Tetragonal Ta4FeP from first principles

The starting structure is Materials Project mp-22444.

Method
VASP relaxed the atoms and the lattice in PBE, with PBE PAW potentials (P, Fe_pv, Ta_pv), a 520 eV cutoff, Gaussian smearing of 0.1 eV and 5×5×5 k-points along the computed cell's own vectors. The spins are collinear and spin–orbit coupling is left out, so no moment has an orbital part. An atom's moment is the part within a sphere round it, so the atoms' moments needn't add up to the cell's.

Computing times, on virtual CPUs of a shared Intel Xeon server
Method | k-points | Work | Runs | Total CPU time
PBE (VASP) | 5×5×5 | 1 cell of 12 atoms, relaxed | 6 | 3.7 h
A total includes any relaxation, mostly from another method's geometry, and further runs for band edges, spin states, other properties or references, whose cells and meshes can differ.

The PBE formation energy is against the pure elements, each relaxed by the same method, and has no fitted corrections. In a test on known compounds, such values lay typically 0.05 eV per atom from measured enthalpies, and over 0.18 in one case of ten. It doesn't show whether the crystal is stable against other compounds.

Results
Property | Method and value
Net spin moment of the 12-atom cell | PBE gives 0.00 μB
Formation energy | PBE gives −0.418 eV/atom
Volume | PBE gives 15.82 Å³ per atom

In PBE the state given has no atom with a moment of 0.1 μB or more, and no gap or one of under 0.1 eV. Its spins started with sizes of 3 μB on Fe. The crystal was first relaxed from a start with parallel spins, and two other patterns of signs were then tried at that geometry. Both ended with much the same moments as the first. An order that wasn't tried may lie lower. The relaxation kept the symmetry of the atoms and their starting spins. Any distortions of under 0.02 Å were then averaged out.

Structure
The crystal is tetragonal, P4/mcc (No. 124), with a = 6.110 Å, c = 5.085 Å. These and the sites are of the conventional cell, and the computed one has 12 atoms.

Element | Site | Position | Spin moment in PBE (μB)
P | 2c | 1/2, 1/2, 1/4 | 0.00
Fe | 2a | 0, 0, 1/4 | 0.00
Ta | 8m | 0.1572, 0.3305, 0 | 0.00